Relaxed structures: GeSb2Se2Te2

Biaxial strain was applied to GeSb2Se2Te2 in the (0001) plane. Positive strain is tensile. Indices refer to the conventional cell of the ordered crystal (R3m). The atoms and the rest of the lattice relaxed, so that the only stress is the imposed one.

GeSb2Se2Te2 (R3m), -1.6% biaxial strain in the (0001) plane, relaxed in rev-vdW-DF2 (VASP):
{"group": "R3m", "cell": {"a": 4.095, "c": 40.623}, "sites": [["Ge", "3a", 0, 0, 0.4283], ["Sb", "3a", 0, 0, 0.0056], ["Sb", "3a", 0, 0, 0.5696], ["Se", "3a", 0, 0, 0.711], ["Se", "3a", 0, 0, 0.8652], ["Te", "3a", 0, 0, 0.1318], ["Te", "3a", 0, 0, 0.2884]]}

GeSb2Se2Te2 (R3m), -0.8% biaxial strain in the (0001) plane, relaxed in rev-vdW-DF2 (VASP):
{"group": "R3m", "cell": {"a": 4.128, "c": 40.247}, "sites": [["Ge", "3a", 0, 0, 0.4285], ["Sb", "3a", 0, 0, 0.0057], ["Sb", "3a", 0, 0, 0.5694], ["Se", "3a", 0, 0, 0.711], ["Se", "3a", 0, 0, 0.865], ["Te", "3a", 0, 0, 0.132], ["Te", "3a", 0, 0, 0.2884]]}

GeSb2Se2Te2 (R3m), +0.8% biaxial strain in the (0001) plane, relaxed in rev-vdW-DF2 (VASP):
{"group": "R3m", "cell": {"a": 4.195, "c": 39.527}, "sites": [["Ge", "3a", 0, 0, 0.4288], ["Sb", "3a", 0, 0, 0.0058], ["Sb", "3a", 0, 0, 0.569], ["Se", "3a", 0, 0, 0.711], ["Se", "3a", 0, 0, 0.8647], ["Te", "3a", 0, 0, 0.1323], ["Te", "3a", 0, 0, 0.2883]]}

GeSb2Se2Te2 (R3m), +1.6% biaxial strain in the (0001) plane, relaxed in rev-vdW-DF2 (VASP):
{"group": "R3m", "cell": {"a": 4.228, "c": 39.178}, "sites": [["Ge", "3a", 0, 0, 0.5711], ["Sb", "3a", 0, 0, 0.4311], ["Sb", "3a", 0, 0, 0.9941], ["Se", "3a", 0, 0, 0.1354], ["Se", "3a", 0, 0, 0.2891], ["Te", "3a", 0, 0, 0.7117], ["Te", "3a", 0, 0, 0.8675]]}

GeSb2Se2Te2 (R3m), +1.6% biaxial strain in the (0001) plane, other dimensions held, relaxed in rev-vdW-DF2 (VASP):
{"group": "R3m", "cell": {"a": 4.228, "c": 39.892}, "sites": [["Ge", "3a", 0, 0, 0.5713], ["Sb", "3a", 0, 0, 0.4304], ["Sb", "3a", 0, 0, 0.9945], ["Se", "3a", 0, 0, 0.1341], ["Se", "3a", 0, 0, 0.2899], ["Te", "3a", 0, 0, 0.7115], ["Te", "3a", 0, 0, 0.8683]]}
